Relaxed structures: Au8Ag3

In Au8Ag3, every Ag atom was replaced by Mg, Zn or Cd. Each began in the structure of Au8Ag3, and the atoms and the lattice relaxed within its symmetry.

Au8Ag3 (C2/m), relaxed in HSE06 (our DFT code):
{"group": "C2/m", "cell": {"a": 9.248, "b": 4.111, "c": 10.525, "beta": 104.95}, "sites": [["Ag", "2a", 0, 0, 0], ["Ag", "4i", 0.0907, 0, 0.6359], ["Au", "4i", 0.045, 0.5, 0.8174], ["Au", "4i", 0.1363, 0.5, 0.4536], ["Au", "4i", 0.1821, 0, 0.2723], ["Au", "4i", 0.227, 0.5, 0.0902]]}

Au8Ag3 (C2/m), relaxed in AM05 (SIESTA):
{"group": "C2/m", "cell": {"a": 9.186, "b": 4.064, "c": 10.428, "beta": 104.97}, "sites": [["Ag", "2a", 0, 0, 0], ["Ag", "4i", 0.091, 0, 0.6358], ["Au", "4i", 0.0452, 0.5, 0.8175], ["Au", "4i", 0.1358, 0.5, 0.454], ["Au", "4i", 0.1821, 0, 0.2725], ["Au", "4i", 0.2268, 0.5, 0.0904]]}

Au8Mg3 (C2/m), relaxed in PBEsol (our DFT code):
{"group": "C2/m", "cell": {"a": 9.285, "b": 4.004, "c": 10.341, "beta": 104.26}, "sites": [["Au", "4i", 0.044, 0.5, 0.8184], ["Au", "4i", 0.1307, 0.5, 0.4542], ["Au", "4i", 0.1812, 0, 0.2717], ["Au", "4i", 0.2276, 0.5, 0.0898], ["Mg", "2a", 0, 0, 0], ["Mg", "4i", 0.0988, 0, 0.6415]]}

Au8Mg3 (C2/m), relaxed in HSE06 (our DFT code):
{"group": "C2/m", "cell": {"a": 9.384, "b": 4.021, "c": 10.469, "beta": 104.34}, "sites": [["Au", "4i", 0.0441, 0.5, 0.8186], ["Au", "4i", 0.13, 0.5, 0.4544], ["Au", "4i", 0.1809, 0, 0.2718], ["Au", "4i", 0.2275, 0.5, 0.0899], ["Mg", "2a", 0, 0, 0], ["Mg", "4i", 0.0997, 0, 0.6416]]}

Au8Mg3 (C2/m), relaxed in AM05 (SIESTA):
{"group": "C2/m", "cell": {"a": 9.328, "b": 3.996, "c": 10.44, "beta": 104.4}, "sites": [["Au", "4i", 0.0444, 0.5, 0.8183], ["Au", "4i", 0.1311, 0.5, 0.4549], ["Au", "4i", 0.1811, 0, 0.2722], ["Au", "4i", 0.2269, 0.5, 0.0898], ["Mg", "2a", 0, 0, 0], ["Mg", "4i", 0.0986, 0, 0.6417]]}

Au8Zn3 (C2/m), relaxed in PBEsol (our DFT code) (doubtful: two programs disagree under PBEsol):
{"group": "C2/m", "cell": {"a": 9.475, "b": 3.688, "c": 10.589, "beta": 105.83}, "sites": [["Au", "4i", 0.043, 0.5, 0.8145], ["Au", "4i", 0.1254, 0.5, 0.4527], ["Au", "4i", 0.1985, 0, 0.2784], ["Au", "4i", 0.2118, 0.5, 0.0837], ["Zn", "2a", 0, 0, 0], ["Zn", "4i", 0.0923, 0, 0.6355]]}

Au8Zn3 (C2/m), relaxed in HSE06 (our DFT code):
{"group": "C2/m", "cell": {"a": 9.546, "b": 3.757, "c": 10.651, "beta": 105.57}, "sites": [["Au", "4i", 0.0436, 0.5, 0.8146], ["Au", "4i", 0.1258, 0.5, 0.453], ["Au", "4i", 0.1953, 0, 0.2772], ["Au", "4i", 0.2134, 0.5, 0.0843], ["Zn", "2a", 0, 0, 0], ["Zn", "4i", 0.0949, 0, 0.636]]}

Au8Zn3 (C2/m), relaxed in AM05 (SIESTA):
{"group": "C2/m", "cell": {"a": 9.703, "b": 3.509, "c": 10.928, "beta": 106.76}, "sites": [["Au", "4i", 0.0442, 0.5, 0.816], ["Au", "4i", 0.1254, 0.5, 0.4552], ["Au", "4i", 0.1966, 0, 0.2796], ["Au", "4i", 0.213, 0.5, 0.0851], ["Zn", "2a", 0, 0, 0], ["Zn", "4i", 0.091, 0, 0.6364]]}

Au8Cd3 (C2/m), relaxed in r2SCAN (our DFT code):
{"group": "C2/m", "cell": {"a": 9.414, "b": 4.109, "c": 10.611, "beta": 104.15}, "sites": [["Au", "4i", 0.0454, 0.5, 0.8185], ["Au", "4i", 0.1319, 0.5, 0.4517], ["Au", "4i", 0.1797, 0, 0.2711], ["Au", "4i", 0.2274, 0.5, 0.0898], ["Cd", "2a", 0, 0, 0], ["Cd", "4i", 0.0975, 0, 0.6387]]}

Au8Cd3 (C2/m), relaxed in PBEsol (our DFT code):
{"group": "C2/m", "cell": {"a": 9.303, "b": 4.091, "c": 10.478, "beta": 104.38}, "sites": [["Au", "4i", 0.0447, 0.5, 0.8178], ["Au", "4i", 0.1335, 0.5, 0.4522], ["Au", "4i", 0.1812, 0, 0.2711], ["Au", "4i", 0.2271, 0.5, 0.0894], ["Cd", "2a", 0, 0, 0], ["Cd", "4i", 0.0957, 0, 0.6385]]}

Au8Cd3 (C2/m), relaxed in HSE06 (our DFT code):
{"group": "C2/m", "cell": {"a": 9.422, "b": 4.122, "c": 10.621, "beta": 104.18}, "sites": [["Au", "4i", 0.045, 0.5, 0.8181], ["Au", "4i", 0.1331, 0.5, 0.4519], ["Au", "4i", 0.1808, 0, 0.2711], ["Au", "4i", 0.227, 0.5, 0.0894], ["Cd", "2a", 0, 0, 0], ["Cd", "4i", 0.0966, 0, 0.6391]]}

Au8Cd3 (C2/m), relaxed in AM05 (SIESTA):
{"group": "C2/m", "cell": {"a": 9.314, "b": 4.104, "c": 10.529, "beta": 104.62}, "sites": [["Au", "4i", 0.0447, 0.5, 0.8179], ["Au", "4i", 0.1342, 0.5, 0.4533], ["Au", "4i", 0.181, 0, 0.2716], ["Au", "4i", 0.2272, 0.5, 0.0896], ["Cd", "2a", 0, 0, 0], ["Cd", "4i", 0.0953, 0, 0.6388]]}

Au8Cd3 (C2/m), held on the lattice of Au8Ag3, relaxed in r2SCAN (our DFT code):
{"group": "C2/m", "cell": {"a": 9.241, "b": 4.098, "c": 10.498, "beta": 104.94}, "sites": [["Au", "4i", 0.045, 0.5, 0.8181], ["Au", "4i", 0.1333, 0.5, 0.4533], ["Au", "4i", 0.1806, 0, 0.2715], ["Au", "4i", 0.2272, 0.5, 0.0897], ["Cd", "2a", 0, 0, 0], ["Cd", "4i", 0.0958, 0, 0.6388]]}

Au8Cd3 (C2/m), held on the lattice of Au8Ag3, relaxed in PBEsol (our DFT code):
{"group": "C2/m", "cell": {"a": 9.166, "b": 4.04, "c": 10.378, "beta": 104.9}, "sites": [["Au", "4i", 0.0447, 0.5, 0.8177], ["Au", "4i", 0.1341, 0.5, 0.453], ["Au", "4i", 0.1815, 0, 0.2713], ["Au", "4i", 0.2272, 0.5, 0.0896], ["Cd", "2a", 0, 0, 0], ["Cd", "4i", 0.0947, 0, 0.6381]]}

Au8Cd3 (C2/m), held on the lattice of Au8Ag3, relaxed in HSE06 (our DFT code):
{"group": "C2/m", "cell": {"a": 9.249, "b": 4.111, "c": 10.524, "beta": 104.94}, "sites": [["Au", "4i", 0.0448, 0.5, 0.8178], ["Au", "4i", 0.1341, 0.5, 0.4533], ["Au", "4i", 0.181, 0, 0.2714], ["Au", "4i", 0.2269, 0.5, 0.0895], ["Cd", "2a", 0, 0, 0], ["Cd", "4i", 0.0955, 0, 0.6391]]}

Au8Cd3 (C2/m), held on the lattice of Au8Ag3, relaxed in AM05 (SIESTA):
{"group": "C2/m", "cell": {"a": 9.187, "b": 4.063, "c": 10.428, "beta": 104.97}, "sites": [["Au", "4i", 0.0451, 0.5, 0.8179], ["Au", "4i", 0.1345, 0.5, 0.4534], ["Au", "4i", 0.1811, 0, 0.2717], ["Au", "4i", 0.227, 0.5, 0.0899], ["Cd", "2a", 0, 0, 0], ["Cd", "4i", 0.0947, 0, 0.6383]]}
